AlNiBN (P4/nmm)

This crystal was derived from LaNiBN (P4/nmm) by replacing La by Al.

Structure relaxed by PBEsol in our DFT code. Relaxed separately: the machine-learned potential MACE-MPA-0 and PBE (VASP).

Computing times, on virtual CPUs of a shared Intel Xeon (Granite Rapids) server
Method | k-points | One run
PBEsol (our DFT code) | 11×11×6 | 16 s on 1 CPU
PBE (VASP) | 11×11×6 | not given
r2SCAN (our DFT code) | 11×11×6 | 40 s on 1 CPU
HSEsol (our DFT code) | 6×6×3 | 3.3 min on 1 CPU
MACE-MPA-0 | n/a | under 1 s on 1 CPU
One run is the wall time to compute the 8-atom cell from scratch, at fixed geometry with those k-points, plus any analysis of its bands, orbitals and charges, which differs between methods.

A machine-learned potential finds that this structure, once disturbed, distorts and gains at least 240 meV per atom. The density of states is a broadened average over interpolated bands, and can be 20% or more from the value at the Fermi level itself. The properties listed below are for a state with no moment on Ni.

Tetragonal, P4/nmm (No. 129, origin choice 1), with a = 3.368 Å, c = 6.493 Å
B 2c (0, 1/2, 0.308)
N 2c (0, 1/2, 0.094)
Ni 2b (0, 0, 1/2)
Al 2c (1/2, 0, 0.188)

At 0 K, PBEsol finds it unstable, with imaginary vibration at the zone centre (down to 305i cm⁻¹).

Formation energy (eV/atom): PBEsol gives −0.401, MACE-MPA-0 gives −0.351, PBE gives −0.330
Volume per atom (Å³): PBEsol gives 9.20, MACE-MPA-0 gives 9.24, PBE gives 9.53
Density of states at E_F (states/eV per atom): PBEsol gives 0.17, PBE gives 0.19
Highest phonon at Γ (cm⁻¹): PBEsol gives 1374, MACE-MPA-0 gives 1259

It has no band gap in PBEsol.